Relaxed structures: TiNbRuAl2

Films of TiNbRuAl2 with (110) faces were cut to different thicknesses. Each has the bulk's composition, and bare surfaces. Indices refer to the conventional cell of the ordered crystal (I4mm). The in-plane lattice was held at the bulk's, and all atoms relaxed.

TiNbRuAl2 (I4mm), relaxed in r2SCAN (VASP):
{"group": "I4mm", "cell": {"a": 3.089, "c": 16.207}, "sites": [["Al", "2a", 0, 0, 0.1911], ["Al", "2a", 0, 0, 0.789], ["Nb", "2a", 0, 0, 0.3963], ["Ru", "2a", 0, 0, 0.608], ["Ti", "2a", 0, 0, 0.0156]]}

TiNbRuAl2 (I4mm), relaxed in PBEsol (VASP):
{"group": "I4mm", "cell": {"a": 3.074, "c": 16.115}, "sites": [["Al", "2a", 0, 0, 0.1905], ["Al", "2a", 0, 0, 0.7907], ["Nb", "2a", 0, 0, 0.3974], ["Ru", "2a", 0, 0, 0.6065], ["Ti", "2a", 0, 0, 0.0149]]}

The (110) surface of TiNbRuAl2 (I4mm), 4.3 Å film, relaxed in r2SCAN (VASP):
10
Lattice="8.3925 0.0033 0 -1.1384 4.2171 0 0 0 15.1743" pbc="T T F"
Al 4.839 1.306 6.243
Ti 7.436 2.007 6.51
Al 2.919 3.05 6.506
Ru 5.548 3.76 6.634
Nb 1.589 0.429 6.755
Nb 1.02 2.538 8.419
Ru 6.118 1.651 8.541
Al 3.488 0.942 8.669
Ti 6.867 4.116 8.665
Al 4.27 3.415 8.931

The (110) surface of TiNbRuAl2 (I4mm), 4.3 Å film, relaxed in PBEsol (VASP):
10
Lattice="8.3456 0.0012 0 -1.1331 4.1974 0 0 0 15.1743" pbc="T T F"
Al 4.828 1.303 6.237
Ti 7.422 2.003 6.499
Al 2.877 3.028 6.5
Ru 5.54 3.747 6.65
Nb 1.538 0.415 6.767
Nb 0.971 2.514 8.407
Ru 6.107 1.648 8.524
Al 3.443 0.93 8.675
Ti 6.855 4.102 8.675
Al 4.261 3.402 8.938

The (110) surface of TiNbRuAl2 (I4mm), 6.5 Å film, relaxed in r2SCAN (VASP):
15
Lattice="8.3925 0.0033 0 -1.1384 4.2171 0 0 0 17.3486" pbc="T T F"
Al 4.807 1.298 6.267
Ti 7.476 2.018 6.517
Al 2.825 3.025 6.459
Ru 5.537 3.757 6.592
Nb 1.605 0.433 6.839
Al 3.478 0.939 8.674
Ru 6.13 1.655 8.674
Nb 1.106 2.561 8.674
Al 4.28 3.418 8.674
Ti 6.93 4.133 8.674
Nb 1.605 0.433 10.509
Ti 7.476 2.018 10.832
Ru 5.537 3.757 10.757
Al 2.825 3.025 10.89
Al 4.807 1.298 11.081

The (110) surface of TiNbRuAl2 (I4mm), 6.5 Å film, relaxed in PBEsol (VASP):
15
Lattice="8.3456 0.0012 0 -1.1331 4.1974 0 0 0 17.3486" pbc="T T F"
Al 4.8 1.296 6.248
Al 2.783 3.003 6.442
Ti 7.453 2.012 6.541
Ru 5.524 3.743 6.605
Nb 1.567 0.423 6.869
Al 3.456 0.933 8.674
Ru 6.101 1.647 8.674
Nb 1.093 2.547 8.674
Al 4.248 3.398 8.674
Ti 6.893 4.112 8.674
Nb 1.567 0.423 10.479
Ru 5.524 3.743 10.744
Ti 7.453 2.012 10.807
Al 2.783 3.003 10.907
Al 4.8 1.296 11.101

The (110) surface of TiNbRuAl2 (I4mm), 8.7 Å film, relaxed in r2SCAN (VASP):
20
Lattice="8.3925 0.0033 0 -1.1384 4.2171 0 0 0 19.523" pbc="T T F"
Al 4.803 1.297 6.356
Ti 7.436 2.007 6.438
Al 2.898 3.045 6.399
Nb 1.64 0.443 6.612
Ru 5.551 3.761 6.622
Nb 1.017 2.537 8.45
Ti 7.047 4.165 8.637
Ru 6.195 1.672 8.662
Al 4.288 3.42 8.709
Al 3.219 0.869 8.775
Al 2.65 2.977 10.748
Al 4.857 1.311 10.814
Ti 7.617 2.056 10.886
Ru 5.626 3.781 10.861
Nb 1.586 0.428 11.073
Ru 6.12 1.652 12.901
Nb 1.071 2.551 12.911
Al 3.467 0.936 13.124
Ti 6.867 4.116 13.085
Al 4.234 3.405 13.167

The (110) surface of TiNbRuAl2 (I4mm), 8.7 Å film, relaxed in PBEsol (VASP):
20
Lattice="8.3456 0.0012 0 -1.1331 4.1974 0 0 0 19.523" pbc="T T F"
Al 4.797 1.295 6.346
Al 2.85 3.021 6.395
Ti 7.421 2.003 6.467
Nb 1.583 0.427 6.642
Ru 5.549 3.75 6.639
Nb 1.002 2.522 8.46
Ru 6.174 1.667 8.663
Al 4.263 3.402 8.708
Ti 7.013 4.145 8.654
Al 3.191 0.861 8.771
Al 4.83 1.304 10.815
Al 2.624 2.96 10.752
Ti 7.58 2.046 10.869
Ru 5.607 3.765 10.86
Nb 1.568 0.423 11.063
Ru 6.115 1.651 12.884
Nb 1.017 2.526 12.881
Al 3.416 0.922 13.128
Ti 6.854 4.102 13.056
Al 4.23 3.394 13.177
